Orthorhombic Li2PbZrSe4 from first principles

Li2PbZrSe4 was built from Li2PbTiSe4 (Pmm2; itself made from LiFeO2 by substitution) by replacing Ti by Zr.

How was it computed?
Structure relaxed by PBEsol in the program VASP. Relaxed separately: the machine-learned potential PET-OMat-S.

Computing times, on virtual CPUs of a shared server
Method | k-points | One run
PBEsol (VASP) | 11×8×5 | 3 min on 2 CPUs
PET-OMat-S | n/a | under 1 s on 1 CPU
One run is the wall time to compute the 8-atom cell from scratch, at fixed geometry with those k-points, plus any analysis of its bands, orbitals and charges, which differs between methods.

Spin-orbit coupling is left out of the properties listed below, though the crystal holds Pb.

What does the calculation predict?
Property | Method and value
Band gap (eV) | PBEsol gives 0.22
Formation energy (eV/atom) | PBEsol gives −1.047, PET-OMat-S gives −1.058
Volume per atom (Å³) | PBEsol gives 22.90, PET-OMat-S gives 24.45

What is known of its stability?
At 0 K, PET-OMat-S finds it unstable, with imaginary vibration at the zone centre (down to 68i cm⁻¹).

Where are the atoms?
Orthorhombic, Pmm2 (No. 25), with a = 3.908 Å, b = 5.447 Å, c = 8.605 Å
Li 1a (0, 0, 0.076), 1d (1/2, 1/2, 0.867)
Zr 1a (0, 0, 0.659)
Se 1c (1/2, 0, 0.445), 1c (1/2, 0, 0.873), 1b (0, 1/2, 0.099), 1b (0, 1/2, 0.642)
Pb 1d (1/2, 1/2, 0.338)

Zr has 6 Se at 2.68 to 2.73 Å; Pb has 6 Se at 2.84 to 3.26 Å.